Relaxed structures: TiNiSb

In TiNiSb, every Ni atom was replaced by Fe or Ru. Each began in the structure of TiNiSb, and the atoms and the lattice relaxed within its symmetry.

TiNiSb (F-43m), relaxed in rSCAN (VASP):
{"group": "F-43m", "cell": {"a": 5.907}, "sites": [["Ni", "4a", 0, 0, 0], ["Sb", "4c", 0.25, 0.25, 0.25], ["Ti", "4d", 0.25, 0.25, 0.75]]}

TiFeSb (F-43m), spin-polarized, relaxed in PBEsol (VASP):
{"group": "F-43m", "cell": {"a": 5.872}, "sites": [["Fe", "4a", 0, 0, 0], ["Sb", "4c", 0.25, 0.25, 0.25], ["Ti", "4d", 0.25, 0.25, 0.75]]}

TiFeSb (F-43m), spin-polarized, relaxed in LDA (GPAW):
{"group": "F-43m", "cell": {"a": 5.797}, "sites": [["Fe", "4a", 0, 0, 0], ["Sb", "4c", 0.25, 0.25, 0.25], ["Ti", "4d", 0.25, 0.25, 0.75]]}

TiFeSb (F-43m), spin-polarized, relaxed in rSCAN (VASP) (doubtful):
{"group": "F-43m", "cell": {"a": 5.987}, "sites": [["Fe", "4a", 0, 0, 0], ["Sb", "4c", 0.25, 0.25, 0.25], ["Ti", "4d", 0.25, 0.25, 0.75]]}

TiFeSb (F-43m), spin-polarized, relaxed in AM05 (SIESTA):
{"group": "F-43m", "cell": {"a": 5.885}, "sites": [["Fe", "4a", 0, 0, 0], ["Sb", "4c", 0.25, 0.25, 0.25], ["Ti", "4d", 0.25, 0.25, 0.75]]}

TiRuSb (F-43m), relaxed in PBEsol (VASP):
{"group": "F-43m", "cell": {"a": 6.085}, "sites": [["Ru", "4a", 0, 0, 0], ["Sb", "4c", 0.25, 0.25, 0.25], ["Ti", "4d", 0.25, 0.25, 0.75]]}

TiRuSb (F-43m), relaxed in LDA (GPAW):
{"group": "F-43m", "cell": {"a": 6.032}, "sites": [["Ru", "4a", 0, 0, 0], ["Sb", "4c", 0.25, 0.25, 0.25], ["Ti", "4d", 0.25, 0.25, 0.75]]}

TiRuSb (F-43m), relaxed in rSCAN (VASP):
{"group": "F-43m", "cell": {"a": 6.121}, "sites": [["Ru", "4a", 0, 0, 0], ["Sb", "4c", 0.25, 0.25, 0.25], ["Ti", "4d", 0.25, 0.25, 0.75]]}

TiRuSb (F-43m), relaxed in AM05 (SIESTA):
{"group": "F-43m", "cell": {"a": 6.115}, "sites": [["Ru", "4a", 0, 0, 0], ["Sb", "4c", 0.25, 0.25, 0.25], ["Ti", "4d", 0.25, 0.25, 0.75]]}

TiRuSb (F-43m), held on the lattice of TiNiSb, relaxed in PBEsol (VASP):
{"group": "F-43m", "cell": {"a": 5.873}, "sites": [["Ru", "4a", 0, 0, 0], ["Sb", "4c", 0.25, 0.25, 0.25], ["Ti", "4d", 0.25, 0.25, 0.75]]}

TiRuSb (F-43m), held on the lattice of TiNiSb, relaxed in LDA (GPAW):
{"group": "F-43m", "cell": {"a": 5.808}, "sites": [["Ru", "4a", 0, 0, 0], ["Sb", "4c", 0.25, 0.25, 0.25], ["Ti", "4d", 0.25, 0.25, 0.75]]}

TiRuSb (F-43m), held on the lattice of TiNiSb, relaxed in rSCAN (VASP):
{"group": "F-43m", "cell": {"a": 5.907}, "sites": [["Ru", "4a", 0, 0, 0], ["Sb", "4c", 0.25, 0.25, 0.25], ["Ti", "4d", 0.25, 0.25, 0.75]]}

TiRuSb (F-43m), held on the lattice of TiNiSb, relaxed in AM05 (SIESTA):
{"group": "F-43m", "cell": {"a": 5.878}, "sites": [["Ru", "4a", 0, 0, 0], ["Sb", "4c", 0.25, 0.25, 0.25], ["Ti", "4d", 0.25, 0.25, 0.75]]}
